Relaxed structures: PtAl

In PtAl, every Al atom was replaced by Mg or Ga. Each began in the structure of PtAl, and the atoms and the lattice relaxed within its symmetry.

PtMg (P213), unstable to distortion according to a learned potential, relaxed in PBEsol (VASP):
{"group": "P2_13", "cell": {"a": 5.028}, "sites": [["Mg", "4a", 0.1554, 0.3446, 0.6554], ["Pt", "4a", 0.1472, 0.1472, 0.1472]]}

PtMg (P213), unstable to distortion according to a learned potential, relaxed in LDA (Quantum ESPRESSO):
{"group": "P2_13", "cell": {"a": 4.972}, "sites": [["Mg", "4a", 0.1553, 0.3447, 0.6553], ["Pt", "4a", 0.147, 0.147, 0.147]]}

PtGa (P213), relaxed in PBEsol (VASP):
{"group": "P2_13", "cell": {"a": 4.904}, "sites": [["Ga", "4a", 0.1568, 0.3432, 0.6568], ["Pt", "4a", 0.1483, 0.1483, 0.1483]]}

PtGa (P213), relaxed in LDA (Quantum ESPRESSO):
{"group": "P2_13", "cell": {"a": 4.864}, "sites": [["Ga", "4a", 0.1569, 0.3431, 0.6569], ["Pt", "4a", 0.1485, 0.1485, 0.1485]]}

PtGa (P213), held on the lattice of PtAl, relaxed in PBEsol (VASP):
{"group": "P2_13", "cell": {"a": 4.868}, "sites": [["Ga", "4a", 0.1564, 0.3436, 0.6564], ["Pt", "4a", 0.1492, 0.1492, 0.1492]]}

PtGa (P213), held on the lattice of PtAl, relaxed in LDA (Quantum ESPRESSO):
{"group": "P2_13", "cell": {"a": 4.833}, "sites": [["Ga", "4a", 0.1565, 0.3435, 0.6565], ["Pt", "4a", 0.1493, 0.1493, 0.1493]]}
